Crystal record: Ag4CuZn5 (P4/mmm)

The starting structure is a calculated one from the Alexandria database (agm003642624).

Structure relaxed by r2SCAN in our DFT code. Relaxed separately: PBEsol (our DFT code) and the machine-learned potential PET-MAD-S 1.6.

Computing times, on virtual CPUs of a shared AMD EPYC server
Method | k-points | One run
r2SCAN (our DFT code) | 10×10×2 | 66 s on 1 CPU
r2SCAN (GPAW) | 10×10×2 | not given
PBEsol (our DFT code) | 10×10×2 | 48 s on 1 CPU
r2SCAN+SOC (our DFT code) | 10×10×2 | 59 s on 2 CPUs
HSE06 (our DFT code) | 10×10×2 | 49 s on 6 CPUs
HISS (our DFT code) | 10×10×2 | 42 s on 6 CPUs
PET-MAD-S 1.6 | n/a | under 1 s on 1 CPU
One run is the wall time to compute the 10-atom cell from scratch, at fixed geometry with those k-points, plus any analysis of its bands, orbitals and charges, which differs between methods.

The density of states is a broadened average over interpolated bands, and can be 20% or more from the value at the Fermi level itself.

Property | Method and value
Formation energy (eV/atom) | r2SCAN gives −0.043, PBEsol gives −0.070, PET-MAD-S 1.6 gives −0.055
Volume per atom (Å³) | r2SCAN gives 14.89, PBEsol gives 14.59, PET-MAD-S 1.6 gives 14.92
Bulk modulus (GPa) | PBEsol gives 118, PET-MAD-S 1.6 gives 94
Density of states at E_F (states/eV per atom) | r2SCAN gives 0.25, PBEsol gives 0.25
Highest phonon at Γ (cm⁻¹) | PBEsol gives 188, PET-MAD-S 1.6 gives 183

It has no band gap in r2SCAN. It has none in HSE06 or HISS either.

At 0 K, PBEsol finds no imaginary vibration at the zone centre, though PET-MAD-S 1.6 finds it unstable, with imaginary vibration in a supercell of 40 atoms (down to 26i cm⁻¹).

{"space_group": "P4/mmm (No. 123)", "abc_angstrom": [2.988, 2.988, 16.675], "angles": [90, 90, 90], "sites": [["Cu", "1a", 0, 0, 0], ["Zn", "1d", 0.5, 0.5, 0.5], ["Zn", "2h", 0.5, 0.5, 0.0842], ["Zn", "2h", 0.5, 0.5, 0.2925], ["Ag", "2g", 0, 0, 0.1885], ["Ag", "2g", 0, 0, 0.3964]]}